Crystal record: Sr4GeSeI2 (P2/m)

The starting structure is a calculated one from the Alexandria database (agm004853560).

Method
VASP relaxed the cell in r2SCAN, with PBE PAW potentials (Ge_d, Se, Sr_sv, I), a 500 eV cutoff, Gaussian smearing of 0.02 eV. A copy was also relaxed with the hybrid HSE06 (VASP) and PBEsol (GPAW).

Computing times, on virtual CPUs of a shared Intel Xeon server
Method | k-points | One run
r2SCAN (VASP) | 4×6×4 | not given
r2SCAN (GPAW) | 4×6×4 | 4.6 min on 6 CPUs
PBEsol (GPAW) | 4×6×4 | 3.5 min on 2 CPUs
r2SCANh (VASP) | 2×3×2 | not given
HSE06 (VASP) | 2×4×2 | not given
One run is the wall time to compute the 8-atom cell from scratch, at fixed geometry with those k-points, plus any analysis of its bands, orbitals and charges, which differs between methods. Semilocal runs correct the energies, forces and stresses of HSE06 (VASP) for a coarse k-mesh, and a single run's time leaves them out.

Spin-orbit coupling is left out of the properties listed below, though the crystal holds I. The formation energy's elemental references include the I2 molecule. The HSE06 k-mesh is coarse, which can put its gap about 0.05 eV off.

Structure
{"space_group": "P2/m (No. 10)", "abc_angstrom": [8.006, 4.655, 8.341], "angles": [90, 108.83, 90], "sites": [["Ge", "1a", 0, 0, 0], ["Se", "1e", 0.5, 0.5, 0], ["Sr", "2m", 0.7462, 0, 0.1998], ["Sr", "2n", 0.223, 0.5, 0.2012], ["I", "1f", 0, 0.5, 0.5], ["I", "1g", 0.5, 0, 0.5]]}

Properties
Property | r2SCAN | HSE06 | PBEsol
Band gap (eV) | 0.36 | 0.69 | 0.00
Formation energy (eV/atom) | −1.658 | −1.532 | −1.463
Volume per atom (Å³) | 36.77 | 37.03 | 35.16
Bulk modulus (GPa) | 26 | n/a | 25
Harmonic-mean electron mass (m_e) | 0.352 | n/a | n/a
Shear modulus (GPa) | 17 | n/a | 16

In r2SCAN the gap is direct; the valence edge is mainly Ge p and Sr d; the conduction edge is mainly Sr d. Local-orbital BLYP in the program SIESTA disagrees on the harmonic-mean electron mass, giving 0.175 m_e.

Stability
At 0 K, PBEsol finds no imaginary vibration at the zone centre.